Relaxed structures: CaInAlO4

In CaInAlO4, every Ca atom was replaced by Mg, Sr, Cd or Ba. Each began in the structure of CaInAlO4, and the atoms and the lattice relaxed within its symmetry.

CaInAlO4 (R3m), relaxed in PBEsol (VASP):
{"group": "R3m", "cell": {"a": 3.38, "c": 26.644}, "sites": [["Al", "3a", 0, 0, 0.7844], ["Ca", "3a", 0, 0, 0.2179], ["In", "3a", 0, 0, 0.01], ["O", "3a", 0, 0, 0.1175], ["O", "3a", 0, 0, 0.3025], ["O", "3a", 0, 0, 0.7146], ["O", "3a", 0, 0, 0.853]]}

SrInAlO4 (R3m), held on the lattice of CaInAlO4, relaxed in PBEsol (VASP):
{"group": "R3m", "cell": {"a": 3.38, "c": 26.644}, "sites": [["Al", "3a", 0, 0, 0.218], ["In", "3a", 0, 0, 0.9869], ["O", "3a", 0, 0, 0.1513], ["O", "3a", 0, 0, 0.2858], ["O", "3a", 0, 0, 0.6929], ["O", "3a", 0, 0, 0.8857], ["Sr", "3a", 0, 0, 0.7793]]}
